Relaxed structures: Na2AuCoO4

Biaxial strain was applied to Na2AuCoO4 in the (100) plane. Positive strain is tensile. Indices refer to the conventional cell of the ordered crystal (Amm2). The atoms and the rest of the lattice relaxed, so that the only stress is the imposed one.

Na2AuCoO4 (started in Cm), spin-polarized, relaxed in PBEsol (doubtful: it relaxed to a cell whose proportions differ from the given one's by over 8%):
{"group": "Pm", "cell": {"a": 3.6, "b": 5.66, "c": 5.781, "beta": 108.14}, "sites": [["Au", "1b", 0.2894, 0.5, 0.5788], ["Co", "1a", 0.284, 0, 0.568], ["Na", "1a", 0.9986, 0, 0.9974], ["Na", "1b", 0.5703, 0.5, 0.1405], ["O", "2c", 0.1715, 0.2358, 0.3426], ["O", "2c", 0.4019, 0.2256, 0.8043]]}

Na2AuCoO4 (started in Cm), spin-polarized, relaxed in r2SCAN:
{"group": "Amm2", "cell": {"a": 5.664, "b": 3.541, "c": 11.033}, "sites": [["Au", "2b", 0.5, 0, 0.2894], ["Co", "2a", 0, 0, 0.2838], ["Na", "2a", 0, 0, 0.001], ["Na", "2b", 0.5, 0, 0.5692], ["O", "4c", 0.225, 0, 0.4022], ["O", "4c", 0.2361, 0, 0.1707]]}

Na2AuCoO4 (Cm), spin-polarized, relaxed in r2SCAN+rVV10:
{"group": "Cm", "cell": {"a": 6.889, "b": 11.308, "c": 5.769, "beta": 107.37}, "sites": [["Au", "4b", 0.3552, 0.25, 0.4209], ["Co", "2a", 0.3578, 0, 0.4329], ["Co", "2a", 0.3586, 0.5, 0.4327], ["Na", "2a", 0.4989, 0.5, 0.9952], ["Na", "2a", 0.4989, 0, 0.9957], ["Na", "4b", 0.2159, 0.2499, 0.8638], ["O", "4b", 0.2986, 0.1124, 0.1952], ["O", "4b", 0.2991, 0.3876, 0.195], ["O", "4b", 0.4144, 0.1182, 0.6593], ["O", "4b", 0.4151, 0.3818, 0.6591]]}

Na2AuCoO4 (Cm), spin-polarized, relaxed in HSE12s:
{"group": "Cm", "cell": {"a": 7.261, "b": 11.231, "c": 5.822, "beta": 108.17}, "sites": [["Au", "4b", 0.3556, 0.25, 0.4224], ["Co", "2a", 0.3579, 0, 0.4319], ["Co", "2a", 0.358, 0.5, 0.4319], ["Na", "2a", 0.4987, 0, 0.995], ["Na", "2a", 0.4987, 0.5, 0.9949], ["Na", "4b", 0.2158, 0.25, 0.8631], ["O", "4b", 0.2997, 0.1134, 0.1987], ["O", "4b", 0.2997, 0.3866, 0.1987], ["O", "4b", 0.4139, 0.1185, 0.656], ["O", "4b", 0.414, 0.3815, 0.6559]]}

Na2AuCoO4 (Cm), -0.75% biaxial strain in the (100) plane, spin-polarized, relaxed in HSE06:
{"group": "Pm", "cell": {"a": 3.647, "b": 5.648, "c": 5.789, "beta": 108.35}, "sites": [["Au", "1b", 0.2891, 0.5, 0.5781], ["Co", "1a", 0.284, 0, 0.568], ["Na", "1a", 0.0008, 0, 0.0018], ["Na", "1b", 0.5695, 0.5, 0.1389], ["O", "2c", 0.1713, 0.2366, 0.3424], ["O", "2c", 0.4016, 0.2261, 0.8034]]}

Na2AuCoO4 (Cm), -0.75% biaxial strain in the (100) plane, spin-polarized, relaxed in PBEsol (doubtful: it relaxed to a cell whose proportions differ from the given one's by over 8%):
{"group": "Pm", "cell": {"a": 3.573, "b": 5.669, "c": 5.737, "beta": 108.14}, "sites": [["Au", "1b", 0.2896, 0.5, 0.5791], ["Co", "1a", 0.2839, 0, 0.5677], ["Na", "1a", 0.9987, 0, 0.9979], ["Na", "1b", 0.57, 0.5, 0.14], ["O", "2c", 0.1711, 0.236, 0.3415], ["O", "2c", 0.4024, 0.2253, 0.8053]]}

Na2AuCoO4 (Cm), -0.75% biaxial strain in the (100) plane, spin-polarized, relaxed in r2SCAN:
{"group": "Pm", "cell": {"a": 3.514, "b": 5.673, "c": 5.75, "beta": 107.79}, "sites": [["Au", "1b", 0.2896, 0.5, 0.5791], ["Co", "1a", 0.2836, 0, 0.5673], ["Na", "1a", 0.0011, 0, 0.0024], ["Na", "1b", 0.569, 0.5, 0.1379], ["O", "2c", 0.1704, 0.2364, 0.3404], ["O", "2c", 0.4026, 0.2248, 0.8055]]}

Na2AuCoO4 (Cm), -0.75% biaxial strain in the (100) plane, spin-polarized, relaxed in r2SCAN+rVV10:
{"group": "Pm", "cell": {"a": 3.419, "b": 5.663, "c": 5.725, "beta": 107.36}, "sites": [["Au", "1b", 0.2897, 0.5, 0.5794], ["Co", "1a", 0.2835, 0, 0.567], ["Na", "1a", 0.0024, 0, 0.005], ["Na", "1b", 0.5679, 0.5, 0.1356], ["O", "2c", 0.1699, 0.2367, 0.3398], ["O", "2c", 0.4029, 0.2247, 0.806]]}

Na2AuCoO4 (Cm), -0.75% biaxial strain in the (100) plane, spin-polarized, relaxed in HSE12s:
{"group": "Pm", "cell": {"a": 3.604, "b": 5.621, "c": 5.778, "beta": 108.17}, "sites": [["Au", "1b", 0.2889, 0.5, 0.5779], ["Co", "1a", 0.284, 0, 0.5679], ["Na", "1a", 0.0026, 0, 0.005], ["Na", "1b", 0.5683, 0.5, 0.1367], ["O", "2c", 0.1712, 0.2371, 0.3429], ["O", "2c", 0.4015, 0.2266, 0.8025]]}

Na2AuCoO4 (Cm), +0.75% biaxial strain in the (100) plane, spin-polarized, relaxed in HSE06:
{"group": "Pm", "cell": {"a": 3.702, "b": 5.636, "c": 5.877, "beta": 108.35}, "sites": [["Au", "1b", 0.2888, 0.5, 0.5776], ["Co", "1a", 0.2843, 0, 0.5684], ["Na", "1a", 0.0009, 0, 0.0018], ["Na", "1b", 0.5695, 0.5, 0.1392], ["O", "2c", 0.1724, 0.2362, 0.3447], ["O", "2c", 0.4005, 0.2265, 0.801]]}

Na2AuCoO4 (Cm), +0.75% biaxial strain in the (100) plane, spin-polarized, relaxed in PBEsol (doubtful: it relaxed to a cell whose proportions differ from the given one's by over 8%):
{"group": "Pm", "cell": {"a": 3.628, "b": 5.651, "c": 5.824, "beta": 108.14}, "sites": [["Au", "1b", 0.2892, 0.5, 0.5785], ["Co", "1a", 0.2841, 0, 0.5683], ["Na", "1a", 0.999, 0, 0.997], ["Na", "1b", 0.5703, 0.5, 0.1411], ["O", "2c", 0.171, 0.2355, 0.3437], ["O", "2c", 0.4022, 0.2257, 0.8032]]}

Na2AuCoO4 (Cm), +0.75% biaxial strain in the (100) plane, spin-polarized, relaxed in r2SCAN:
{"group": "Pm", "cell": {"a": 3.567, "b": 5.657, "c": 5.837, "beta": 107.79}, "sites": [["Au", "1b", 0.2892, 0.5, 0.5784], ["Co", "1a", 0.2839, 0, 0.5677], ["Na", "1a", 0.0007, 0, 0.0017], ["Na", "1b", 0.5695, 0.5, 0.1389], ["O", "2c", 0.1714, 0.2358, 0.3425], ["O", "2c", 0.4016, 0.2252, 0.8033]]}

Na2AuCoO4 (Cm), +0.75% biaxial strain in the (100) plane, spin-polarized, relaxed in r2SCAN+rVV10:
{"group": "Pm", "cell": {"a": 3.471, "b": 5.646, "c": 5.812, "beta": 107.36}, "sites": [["Au", "1b", 0.2894, 0.5, 0.5787], ["Co", "1a", 0.2837, 0, 0.5674], ["Na", "1a", 0.002, 0, 0.0041], ["Na", "1b", 0.5684, 0.5, 0.1368], ["O", "2c", 0.171, 0.2362, 0.3418], ["O", "2c", 0.4018, 0.225, 0.8038]]}

Na2AuCoO4 (Cm), +0.75% biaxial strain in the (100) plane, spin-polarized, relaxed in HSE12s:
{"group": "Amm2", "cell": {"a": 5.61, "b": 3.658, "c": 11.145}, "sites": [["Au", "2b", 0.5, 0, 0.2887], ["Co", "2a", 0, 0, 0.2841], ["Na", "2a", 0, 0, 0.0026], ["Na", "2b", 0.5, 0, 0.5685], ["O", "4c", 0.227, 0, 0.4001], ["O", "4c", 0.2367, 0, 0.1726]]}

Na2AuCoO4 (Cm), +1.5% biaxial strain in the (100) plane, spin-polarized, relaxed in HSE06:
{"group": "Pm", "cell": {"a": 3.729, "b": 5.631, "c": 5.921, "beta": 108.35}, "sites": [["Au", "1b", 0.2886, 0.5, 0.5773], ["Co", "1a", 0.2843, 0, 0.5686], ["Na", "1a", 0.0008, 0, 0.0018], ["Na", "1b", 0.5697, 0.5, 0.1395], ["O", "2c", 0.173, 0.2359, 0.3458], ["O", "2c", 0.3999, 0.2267, 0.7998]]}

Na2AuCoO4 (Cm), +1.5% biaxial strain in the (100) plane, spin-polarized, relaxed in PBEsol (doubtful: it relaxed to a cell whose proportions differ from the given one's by over 8%):
{"group": "Amm2", "cell": {"a": 5.643, "b": 3.655, "c": 11.151}, "sites": [["Au", "2b", 0.5, 0, 0.2891], ["Co", "2a", 0, 0, 0.2842], ["Na", "2a", 0, 0, 0.9982], ["Na", "2b", 0.5, 0, 0.5708], ["O", "4c", 0.2259, 0, 0.401], ["O", "4c", 0.2352, 0, 0.1724]]}

Na2AuCoO4 (Cm), +1.5% biaxial strain in the (100) plane, spin-polarized, relaxed in r2SCAN:
{"group": "Amm2", "cell": {"a": 5.649, "b": 3.594, "c": 11.199}, "sites": [["Au", "2b", 0.5, 0, 0.2891], ["Co", "2a", 0, 0, 0.284], ["Na", "2a", 0, 0, 0.0007], ["Na", "2b", 0.5, 0, 0.5698], ["O", "4c", 0.2254, 0, 0.4011], ["O", "4c", 0.2356, 0, 0.1718]]}

Na2AuCoO4 (Cm), +1.5% biaxial strain in the (100) plane, spin-polarized, relaxed in r2SCAN+rVV10:
{"group": "Pm", "cell": {"a": 3.496, "b": 5.638, "c": 5.855, "beta": 107.36}, "sites": [["Au", "1b", 0.2892, 0.5, 0.5784], ["Co", "1a", 0.2838, 0, 0.5676], ["Na", "1a", 0.0017, 0, 0.0037], ["Na", "1b", 0.5688, 0.5, 0.1375], ["O", "2c", 0.1715, 0.2359, 0.3428], ["O", "2c", 0.4013, 0.2252, 0.8027]]}

Na2AuCoO4 (Cm), +1.5% biaxial strain in the (100) plane, spin-polarized, relaxed in HSE12s:
{"group": "Pm", "cell": {"a": 3.685, "b": 5.606, "c": 5.909, "beta": 108.17}, "sites": [["Au", "1b", 0.2885, 0.5, 0.5771], ["Co", "1a", 0.2842, 0, 0.5685], ["Na", "1a", 0.0024, 0, 0.0052], ["Na", "1b", 0.5687, 0.5, 0.1372], ["O", "2c", 0.1733, 0.2365, 0.3463], ["O", "2c", 0.3993, 0.2272, 0.7989]]}

Na2AuCoO4 (Cm), +1.5% biaxial strain in the (100) plane, other dimensions held, spin-polarized, relaxed in HSE06:
{"group": "Pm", "cell": {"a": 3.729, "b": 5.642, "c": 5.921, "beta": 108.35}, "sites": [["Au", "1b", 0.2886, 0.5, 0.5773], ["Co", "1a", 0.2843, 0, 0.5686], ["Na", "1a", 0.0009, 0, 0.002], ["Na", "1b", 0.5696, 0.5, 0.1393], ["O", "2c", 0.1731, 0.2359, 0.3461], ["O", "2c", 0.3997, 0.2267, 0.7995]]}

Na2AuCoO4 (Cm), +1.5% biaxial strain in the (100) plane, other dimensions held, spin-polarized, relaxed in PBEsol (doubtful: it relaxed to a cell whose proportions differ from the given one's by over 8%):
{"group": "Amm2", "cell": {"a": 5.66, "b": 3.655, "c": 11.151}, "sites": [["Au", "2b", 0.5, 0, 0.2891], ["Co", "2a", 0, 0, 0.2842], ["Na", "2a", 0, 0, 0.9983], ["Na", "2b", 0.5, 0, 0.5707], ["O", "4c", 0.2259, 0, 0.4008], ["O", "4c", 0.2353, 0, 0.1726]]}

Na2AuCoO4 (Cm), +1.5% biaxial strain in the (100) plane, other dimensions held, spin-polarized, relaxed in r2SCAN:
{"group": "Amm2", "cell": {"a": 5.665, "b": 3.594, "c": 11.199}, "sites": [["Au", "2b", 0.5, 0, 0.2891], ["Co", "2a", 0, 0, 0.284], ["Na", "2a", 0, 0, 0.0008], ["Na", "2b", 0.5, 0, 0.5697], ["O", "4c", 0.2253, 0, 0.4009], ["O", "4c", 0.2356, 0, 0.172]]}

Na2AuCoO4 (Cm), +1.5% biaxial strain in the (100) plane, other dimensions held, spin-polarized, relaxed in r2SCAN+rVV10:
{"group": "Pm", "cell": {"a": 3.496, "b": 5.654, "c": 5.855, "beta": 107.36}, "sites": [["Au", "1b", 0.2892, 0.5, 0.5784], ["Co", "1a", 0.2838, 0, 0.5676], ["Na", "1a", 0.0019, 0, 0.004], ["Na", "1b", 0.5687, 0.5, 0.1373], ["O", "2c", 0.1717, 0.236, 0.3433], ["O", "2c", 0.4011, 0.2252, 0.8023]]}

Na2AuCoO4 (Cm), +1.5% biaxial strain in the (100) plane, other dimensions held, spin-polarized, relaxed in HSE12s:
{"group": "Pm", "cell": {"a": 3.685, "b": 5.616, "c": 5.909, "beta": 108.17}, "sites": [["Au", "1b", 0.2885, 0.5, 0.5771], ["Co", "1a", 0.2842, 0, 0.5685], ["Na", "1a", 0.0025, 0, 0.0054], ["Na", "1b", 0.5686, 0.5, 0.137], ["O", "2c", 0.1735, 0.2365, 0.3466], ["O", "2c", 0.3992, 0.2272, 0.7986]]}
